Relaxed structures: SrMgNiGa

Films of SrMgNiGa with (11-20) faces were cut to different thicknesses. Each has the bulk's composition, and bare surfaces. Indices refer to the conventional cell of the ordered crystal (R3m). The in-plane lattice was held at the bulk's, and all atoms relaxed.

The (11-20) surface of SrMgNiGa (R3m), 4.2 Å film, relaxed in r2SCAN:
8
Lattice="6.3878 0.0093 0 -2.874 6.8283 0 0 0 15.1227" pbc="T T F"
Mg 1.947 1.998 6.312
Ga 1.822 4.929 6.421
Sr -1.375 3.481 6.536
Ni 3.887 0.274 6.894
Ni 2.45 3.688 8.229
Sr 0.062 0.066 8.587
Ga 3.259 1.515 8.701
Mg 0.51 5.412 8.811

The (11-20) surface of SrMgNiGa (R3m), 4.2 Å film, relaxed in PBEsol:
8
Lattice="6.3174 -0.0004 0 -2.8527 6.7776 0 0 0 15.1227" pbc="T T F"
Mg 1.896 1.955 6.331
Ga 1.797 4.925 6.376
Sr -1.376 3.398 6.548
Ni 3.879 0.307 6.931
Ni 2.452 3.696 8.192
Sr 0.05 0.009 8.574
Ga 3.223 1.536 8.747
Mg 0.469 5.344 8.792

The (11-20) surface of SrMgNiGa (R3m), 8.5 Å film, relaxed in r2SCAN:
16
Lattice="6.3878 0.0093 0 -2.874 6.8283 0 0 0 19.368" pbc="T T F"
Sr -1.382 3.836 6.295
Mg 1.968 2.087 6.45
Ga 1.702 4.778 6.623
Ni 0.393 6.703 6.864
Sr -2.786 6.766 8.417
Ga 3.676 1.52 8.513
Ni 2.746 3.801 8.597
Mg 0.496 5.529 8.964
Mg 1.933 2.115 10.404
Ni 4.183 0.386 10.771
Ga 2.239 4.934 10.855
Sr -1.349 3.352 10.951
Ni 1.83 3.289 12.504
Ga 3.139 1.364 12.745
Mg 0.531 5.501 12.918
Sr 0.055 0.422 13.073

The (11-20) surface of SrMgNiGa (R3m), 8.5 Å film, relaxed in PBEsol:
16
Lattice="6.3174 -0.0004 0 -2.8527 6.7776 0 0 0 19.368" pbc="T T F"
Sr -1.375 3.817 6.345
Mg 1.905 2.069 6.492
Ga 1.687 4.765 6.641
Ni 0.33 6.64 6.894
Sr -2.75 6.696 8.444
Ga 3.682 1.504 8.516
Ni 2.748 3.779 8.608
Mg 0.458 5.457 8.997
Mg 1.885 2.068 10.371
Ni 4.175 0.39 10.76
Sr -1.324 3.307 10.924
Ga 2.256 4.893 10.852
Ni 1.757 3.251 12.474
Ga 3.114 1.376 12.727
Mg 0.478 5.458 12.876
Sr 0.051 0.428 13.023
